Monoclinic KV4O8 from first principles

The starting structure is Materials Project mp-29230.

Method
VASP relaxed the atoms and the lattice in PBE+U, with PBE PAW potentials (O, K_sv, V_pv), a 520 eV cutoff, Gaussian smearing of 0.05 eV, U = 3.25 eV on V d and 8×8×8 k-points along the computed cell's own vectors. r2SCAN was run once at that geometry, with no U, from the same starting spins. The spins are collinear and spin–orbit coupling is left out, so no moment has an orbital part. An atom's moment is the part within a sphere round it, so the atoms' moments needn't add up to the cell's. In a test, such moments on V to Ni lay typically 0.2 to 0.4 μB from measured ordered moments. In a test, a search of spin orders like the one below ended with antiparallel spins for three in four known antiferromagnets, and with parallel ones for seven in eight ferromagnets.

Computing times, on virtual CPUs of a shared server
Method | k-points | Work | Runs | Total CPU time
PBE+U (VASP) | 8×8×8 | 1 cell of 13 atoms, relaxed | 16 | 28 h
r2SCAN (VASP) | 8×8×8 | 1 cell of 13 atoms, fixed geometry | 1 | 4.9 h
A total includes any relaxation, mostly from another method's geometry, and further runs for band edges, spin states, other properties or references, whose cells and meshes can differ.

The relaxed crystal lies within 0.1 Å of the higher symmetry C2/m. In a test of crystals so near a higher symmetry, about one in twenty had stopped over 1 meV per atom short of its minimum. The PBE+U formation energy is against the pure elements, each relaxed by the same method but with no U on V. It includes the fitted corrections of Wang et al. (2021) that the Materials Project uses: −0.687 eV for each O and −1.700 eV for each V. In a test on known compounds, such values lay typically 0.05 eV per atom from measured enthalpies, and over 0.18 in one case of ten. It doesn't show whether the crystal is stable against other compounds.

Results
Property | Method and value
Net spin moment of the 13-atom cell | PBE+U gives 5.00 μB, r2SCAN gives 5.00 μB
Formation energy | PBE+U gives −2.499 eV/atom
Volume | PBE+U gives 11.83 Å³ per atom

In PBE+U the state given has parallel spins, and a gap at the computed k-points. Its spins started with sizes of 3 μB on V. The crystal was first relaxed from a start with parallel spins, and two other patterns of signs were then tried at that geometry. The first state was taken further. The nearest other had antiparallel spins that cancel, and lay within 1 meV per atom of V of it, above or below. So small a difference leaves the true order open. While the symmetry was kept, the lowest of these states had partly filled d levels and no gap. So it was relaxed again with no symmetry, which lets the d orbitals fill otherwise. That lowered it by 25 meV per atom, and gave the structure and values here. The orders weren't compared again. Any distortions of under 0.02 Å were then averaged out. The crystal started in the space group I4/m and ended in Cm. That change may belong to this one state at 0 K, and need not be seen in a sample.

Structure
The crystal is monoclinic (Cm). Its 13-atom cell in fractional coordinates:
a, b, c = 3.077, 7.204, 7.269 Å; α, β, γ = 91.88°, 102.22°, 77.67°
O 0.1991 0.6448 0.0342
O 0.1619 0.0482 0.3631
O 0.8488 0.9555 0.6443
O 0.8011 0.3551 0.9484
O 0.1735 0.2958 0.6339
O 0.8325 0.715 0.3712
O 0.5397 0.6282 0.6988
O 0.4736 0.369 0.3075
K 0.5031 0.0008 0.9981
V 0.6588 0.1865 0.4952
V 0.3496 0.8175 0.5078
V 0.8422 0.5083 0.1839
V 0.1703 0.4909 0.8228

Spin moments in μB, in the same order of atoms:
PBE+U: −0.04 −0.03 −0.03 −0.02 −0.04 −0.04 −0.04 −0.08 0.00 1.13 1.08 1.84 1.07
r2SCAN: −0.05 −0.04 −0.03 −0.02 −0.05 −0.05 −0.05 −0.09 0.00 1.19 1.11 1.66 1.13